Relaxed structures: Pb3SSe2

Biaxial strain was applied to Pb3SSe2 in the (0001) plane. Positive strain is tensile. Indices refer to the conventional cell of the ordered crystal (P-3m1). On the cubic axes of the simpler crystal in which S and Se aren't told apart, (0001) is of the type {111}. The atoms and the rest of the lattice relaxed, so that the only stress is the imposed one.

Pb3SSe2 (P-3m1), relaxed in LDA (CP2K):
{"group": "P-3m1", "cell": {"a": 4.201, "c": 10.278}, "sites": [["Pb", "1a", 0, 0, 0], ["Pb", "2d", "1/3", "2/3", 0.3417], ["S", "1b", 0, 0, 0.5], ["Se", "2d", "1/3", "2/3", 0.8292]]}

Pb3SSe2 (P-3m1), -1.5% biaxial strain in the (0001) plane, relaxed in r2SCAN (VASP):
{"group": "P-3m1", "cell": {"a": 4.256, "c": 10.745}, "sites": [["Pb", "1a", 0, 0, 0], ["Pb", "2d", "1/3", "2/3", 0.3414], ["S", "1b", 0, 0, 0.5], ["Se", "2d", "1/3", "2/3", 0.8294]]}

Pb3SSe2 (P-3m1), -1.5% biaxial strain in the (0001) plane, relaxed in PBEsol (GPAW):
{"group": "P-3m1", "cell": {"a": 4.198, "c": 10.604}, "sites": [["Pb", "1a", 0, 0, 0], ["Pb", "2d", "1/3", "2/3", 0.3418], ["S", "1b", 0, 0, 0.5], ["Se", "2d", "1/3", "2/3", 0.8292]]}

Pb3SSe2 (P-3m1), -1.5% biaxial strain in the (0001) plane, relaxed in LDA (CP2K):
{"group": "P-3m1", "cell": {"a": 4.138, "c": 10.44}, "sites": [["Pb", "1a", 0, 0, 0], ["Pb", "2d", "1/3", "2/3", 0.3416], ["S", "1b", 0, 0, 0.5], ["Se", "2d", "1/3", "2/3", 0.8292]]}

Pb3SSe2 (P-3m1), -0.75% biaxial strain in the (0001) plane, relaxed in r2SCAN (VASP):
{"group": "P-3m1", "cell": {"a": 4.289, "c": 10.663}, "sites": [["Pb", "1a", 0, 0, 0], ["Pb", "2d", "1/3", "2/3", 0.3415], ["S", "1b", 0, 0, 0.5], ["Se", "2d", "1/3", "2/3", 0.8294]]}

Pb3SSe2 (P-3m1), -0.75% biaxial strain in the (0001) plane, relaxed in PBEsol (GPAW):
{"group": "P-3m1", "cell": {"a": 4.23, "c": 10.519}, "sites": [["Pb", "1a", 0, 0, 0], ["Pb", "2d", "1/3", "2/3", 0.3419], ["S", "1b", 0, 0, 0.5], ["Se", "2d", "1/3", "2/3", 0.8292]]}

Pb3SSe2 (P-3m1), -0.75% biaxial strain in the (0001) plane, relaxed in LDA (CP2K):
{"group": "P-3m1", "cell": {"a": 4.169, "c": 10.359}, "sites": [["Pb", "1a", 0, 0, 0], ["Pb", "2d", "1/3", "2/3", 0.3417], ["S", "1b", 0, 0, 0.5], ["Se", "2d", "1/3", "2/3", 0.8292]]}

Pb3SSe2 (P-3m1), +0.75% biaxial strain in the (0001) plane, relaxed in r2SCAN (VASP):
{"group": "P-3m1", "cell": {"a": 4.353, "c": 10.498}, "sites": [["Pb", "1a", 0, 0, 0], ["Pb", "2d", "1/3", "2/3", 0.3416], ["S", "1b", 0, 0, 0.5], ["Se", "2d", "1/3", "2/3", 0.8293]]}

Pb3SSe2 (P-3m1), +0.75% biaxial strain in the (0001) plane, relaxed in PBEsol (GPAW):
{"group": "P-3m1", "cell": {"a": 4.294, "c": 10.348}, "sites": [["Pb", "1a", 0, 0, 0], ["Pb", "2d", "1/3", "2/3", 0.3421], ["S", "1b", 0, 0, 0.5], ["Se", "2d", "1/3", "2/3", 0.8291]]}

Pb3SSe2 (P-3m1), +0.75% biaxial strain in the (0001) plane, relaxed in LDA (CP2K):
{"group": "P-3m1", "cell": {"a": 4.232, "c": 10.197}, "sites": [["Pb", "1a", 0, 0, 0], ["Pb", "2d", "1/3", "2/3", 0.3418], ["S", "1b", 0, 0, 0.5], ["Se", "2d", "1/3", "2/3", 0.8292]]}

Pb3SSe2 (P-3m1), +1.5% biaxial strain in the (0001) plane, relaxed in r2SCAN (VASP):
{"group": "P-3m1", "cell": {"a": 4.386, "c": 10.415}, "sites": [["Pb", "1a", 0, 0, 0], ["Pb", "2d", "1/3", "2/3", 0.3417], ["S", "1b", 0, 0, 0.5], ["Se", "2d", "1/3", "2/3", 0.8293]]}

Pb3SSe2 (P-3m1), +1.5% biaxial strain in the (0001) plane, relaxed in PBEsol (GPAW):
{"group": "P-3m1", "cell": {"a": 4.326, "c": 10.262}, "sites": [["Pb", "1a", 0, 0, 0], ["Pb", "2d", "1/3", "2/3", 0.3422], ["S", "1b", 0, 0, 0.5], ["Se", "2d", "1/3", "2/3", 0.8291]]}

Pb3SSe2 (P-3m1), +1.5% biaxial strain in the (0001) plane, relaxed in LDA (CP2K):
{"group": "P-3m1", "cell": {"a": 4.264, "c": 10.116}, "sites": [["Pb", "1a", 0, 0, 0], ["Pb", "2d", "1/3", "2/3", 0.3419], ["S", "1b", 0, 0, 0.5], ["Se", "2d", "1/3", "2/3", 0.8291]]}

Pb3SSe2 (P-3m1), +1.5% biaxial strain in the (0001) plane, other dimensions held, relaxed in r2SCAN (VASP):
{"group": "P-3m1", "cell": {"a": 4.386, "c": 10.581}, "sites": [["Pb", "1a", 0, 0, 0], ["Pb", "2d", "1/3", "2/3", 0.3416], ["S", "1b", 0, 0, 0.5], ["Se", "2d", "1/3", "2/3", 0.8293]]}

Pb3SSe2 (P-3m1), +1.5% biaxial strain in the (0001) plane, other dimensions held, relaxed in PBEsol (GPAW):
{"group": "P-3m1", "cell": {"a": 4.326, "c": 10.433}, "sites": [["Pb", "1a", 0, 0, 0], ["Pb", "2d", "1/3", "2/3", 0.342], ["S", "1b", 0, 0, 0.5], ["Se", "2d", "1/3", "2/3", 0.8292]]}

Pb3SSe2 (P-3m1), +1.5% biaxial strain in the (0001) plane, other dimensions held, relaxed in LDA (CP2K):
{"group": "P-3m1", "cell": {"a": 4.264, "c": 10.279}, "sites": [["Pb", "1a", 0, 0, 0], ["Pb", "2d", "1/3", "2/3", 0.3417], ["S", "1b", 0, 0, 0.5], ["Se", "2d", "1/3", "2/3", 0.8292]]}
